WMo2Al8 (C2/m)

The starting structure is a calculated one from the Open Quantum Materials Database.

Structure relaxed by r2SCAN in our DFT code. Relaxed separately: PBEsol (our DFT code) and the machine-learned potential MACE-MPA-0.

Computing times, on virtual CPUs of a shared AMD EPYC server
Method | k-points | One run
r2SCAN (our DFT code) | 9×9×3 | 83 s on 1 CPU
r2SCAN (VASP) | 9×9×3 | not given
PBEsol (our DFT code) | 9×9×3 | 47 s on 1 CPU
mBEEF (VASP) | 9×9×3 | not given
r2SCAN+SOC (our DFT code) | 9×9×3 | 65 s on 2 CPUs
HSE06 (our DFT code) | 9×9×3 | 80 s on 4 CPUs
MACE-MPA-0 | n/a | under 1 s on 1 CPU
PBEsol+DMFT (w2dynamics) | 10×10×4 | not given
One run is the wall time to compute the 11-atom cell from scratch, at fixed geometry with those k-points, plus any analysis of its bands, orbitals and charges, which differs between methods. DMFT's k-points and times are for primitive cells, which can have fewer atoms, and one run covers its bands and all the iterations of its loop.

The density of states is a broadened average over interpolated bands, and can be 20% or more from the value at the Fermi level itself.

Monoclinic, C2/m (No. 12), with a = 9.154 Å, b = 3.638 Å, c = 10.029 Å, β = 101.0°
Al 4i (0.186, 0, 0.2768), 4i (0.727, 0, 0.0897), 4i (0.368, 0, 0.5419), 4i (0.461, 0, 0.1807)
Mo 4i (0.095, 0, 0.6592)
W 2a (0, 0, 0)

Property | r2SCAN | PBEsol | MACE-MPA-0
Formation energy (eV/atom) | −0.319 | −0.271 | −0.268
Volume per atom (Å³) | 14.90 | 14.84 | 14.72
Bulk modulus (GPa) | n/a | 153 | 152
Density of states within 0.4 eV of E_F (states/eV per atom) | 0.17 | 0.20 | n/a
Shear modulus (GPa) | n/a | 111 | 90
Debye temperature from elasticity (K) | n/a | 574 | 519
Highest phonon at Γ (cm⁻¹) | n/a | 415 | 372

It has no band gap in r2SCAN. The force field EAM has no result, as it relaxes the parent to another structure. Dynamical mean-field theory (PBEsol+DMFT in w2dynamics; U = 3.2 eV and J = 0.53 eV on Mo d) describes the paramagnet at 600 K. Such results depend on U and J. The paramagnet is a Fermi liquid. It has a mass enhancement of 1.1 and no large unscreened d moment.

At 0 K, PBEsol finds no imaginary vibration at the zone centre.